Relaxed structures: In2Ga2P3Sb

In In2Ga2P3Sb, a fraction x of the P atoms was replaced by As. Every composition used one cell of 8 atoms with 3 of these sites, and the atoms and the lattice relaxed.

In2Ga2P3Sb (Cmm2), relaxed in SG4 (VASP):
{"group": "Cmm2", "cell": {"a": 8.155, "b": 8.233, "c": 5.846}, "sites": [["Ga", "4e", 0, 0.2636, 0.9888], ["In", "4d", 0.2382, 0.5, 0.5138], ["P", "2b", 0, 0.5, 0.2272], ["P", "4c", 0.25, 0.25, 0.7695], ["Sb", "2a", 0, 0, 0.2284]]}

In2Ga2P3Sb (Cmm2), relaxed in HSE06 (VASP):
{"group": "Cmm2", "cell": {"a": 8.21, "b": 8.277, "c": 5.878}, "sites": [["Ga", "4e", 0, 0.263, 0.9894], ["In", "4d", 0.239, 0.5, 0.5131], ["P", "2b", 0, 0.5, 0.2288], ["P", "4c", 0.25, 0.25, 0.7684], ["Sb", "2a", 0, 0, 0.2295]]}

In2Ga2P3Sb (Cmm2), relaxed in sX-LDA (VASP):
{"group": "Cmm2", "cell": {"a": 8.155, "b": 8.218, "c": 5.834}, "sites": [["Ga", "4e", 0, 0.2622, 0.9899], ["In", "4d", 0.2395, 0.5, 0.5123], ["P", "2b", 0, 0.5, 0.2286], ["P", "4c", 0.25, 0.25, 0.7688], ["Sb", "2a", 0, 0, 0.2293]]}

In2Ga2P3Sb (Cmm2), relaxed in optB88-vdW (CP2K):
{"group": "Cmm2", "cell": {"a": 8.325, "b": 8.396, "c": 5.971}, "sites": [["Ga", "4e", 0, 0.2635, 0.9894], ["In", "4d", 0.2391, 0.5, 0.5133], ["P", "2b", 0, 0.5, 0.2283], ["P", "4c", 0.25, 0.25, 0.7689], ["Sb", "2a", 0, 0, 0.2287]]}

In2Ga2AsP2Sb (P2), relaxed in SG4 (VASP):
{"group": "P2", "cell": {"a": 5.842, "b": 5.9, "c": 5.861, "beta": 90.36}, "sites": [["As", "1c", 0.5, 0.7699, 0], ["Ga", "2e", 0.2584, 0.9929, 0.7305], ["In", "2e", 0.258, 0.5091, 0.266], ["P", "1b", 0, 0.7692, 0.5], ["P", "1d", 0.5, 0.2281, 0.5], ["Sb", "1a", 0, 0.2287, 0]]}

In2Ga2AsP2Sb (P2), relaxed in sX-LDA (VASP):
{"group": "P2", "cell": {"a": 5.829, "b": 5.875, "c": 5.839, "beta": 90.28}, "sites": [["As", "1c", 0.5, 0.7691, 0], ["Ga", "2e", 0.2582, 0.993, 0.7334], ["In", "2e", 0.2576, 0.5086, 0.2639], ["P", "1b", 0, 0.7687, 0.5], ["P", "1d", 0.5, 0.2291, 0.5], ["Sb", "1a", 0, 0.2299, 0]]}

In2Ga2AsP2Sb (P2), relaxed in optB88-vdW (CP2K):
{"group": "P2", "cell": {"a": 5.964, "b": 6.026, "c": 5.989, "beta": 90.25}, "sites": [["As", "1c", 0.5, 0.7688, 0], ["Ga", "2e", 0.2574, 0.9934, 0.7317], ["In", "2e", 0.258, 0.5084, 0.2661], ["P", "1b", 0, 0.7688, 0.5], ["P", "1d", 0.5, 0.2278, 0.5], ["Sb", "1a", 0, 0.2308, 0]]}

In2Ga2As2PSb (Cmm2), relaxed in PBEsol (our DFT code):
{"group": "Cmm2", "cell": {"a": 8.359, "b": 8.381, "c": 5.961}, "sites": [["As", "4c", 0.25, 0.25, 0.769], ["Ga", "4e", 0, 0.2637, 0.9971], ["In", "4d", 0.238, 0.5, 0.5043], ["P", "2b", 0, 0.5, 0.2292], ["Sb", "2a", 0, 0, 0.23]]}

In2Ga2As2PSb (Cmm2), relaxed in HSE06 (VASP):
{"group": "Cmm2", "cell": {"a": 8.393, "b": 8.409, "c": 5.983}, "sites": [["As", "4c", 0.25, 0.25, 0.7684], ["Ga", "4e", 0, 0.2633, 0.9971], ["In", "4d", 0.2385, 0.5, 0.5041], ["P", "2b", 0, 0.5, 0.2301], ["Sb", "2a", 0, 0, 0.2308]]}

In2Ga2As3Sb (Cmm2), relaxed in SG4 (VASP):
{"group": "Cmm2", "cell": {"a": 8.408, "b": 8.46, "c": 6.015}, "sites": [["As", "2b", 0, 0.5, 0.2291], ["As", "4c", 0.25, 0.25, 0.7686], ["Ga", "4e", 0, 0.2589, 0.9925], ["In", "4d", 0.2419, 0.5, 0.5093], ["Sb", "2a", 0, 0, 0.2299]]}

In2Ga2As3Sb (Cmm2), relaxed in HSE06 (VASP):
{"group": "Cmm2", "cell": {"a": 8.465, "b": 8.488, "c": 6.034}, "sites": [["As", "2b", 0, 0.5, 0.2304], ["As", "4c", 0.25, 0.25, 0.768], ["Ga", "4e", 0, 0.2583, 0.9927], ["In", "4d", 0.2423, 0.5, 0.5083], ["Sb", "2a", 0, 0, 0.2317]]}

In2Ga2As3Sb (Cmm2), relaxed in sX-LDA (VASP):
{"group": "Cmm2", "cell": {"a": 8.355, "b": 8.393, "c": 5.964}, "sites": [["As", "2b", 0, 0.5, 0.2299], ["As", "4c", 0.25, 0.25, 0.7682], ["Ga", "4e", 0, 0.2585, 0.9927], ["In", "4d", 0.2423, 0.5, 0.5087], ["Sb", "2a", 0, 0, 0.2308]]}

In2Ga2As3Sb (Cmm2), relaxed in optB88-vdW (CP2K):
{"group": "Cmm2", "cell": {"a": 8.61, "b": 8.651, "c": 6.148}, "sites": [["As", "2b", 0, 0.5, 0.2318], ["As", "4c", 0.25, 0.25, 0.7678], ["Ga", "4e", 0, 0.2598, 0.9932], ["In", "4d", 0.2434, 0.5, 0.5086], ["Sb", "2a", 0, 0, 0.229]]}
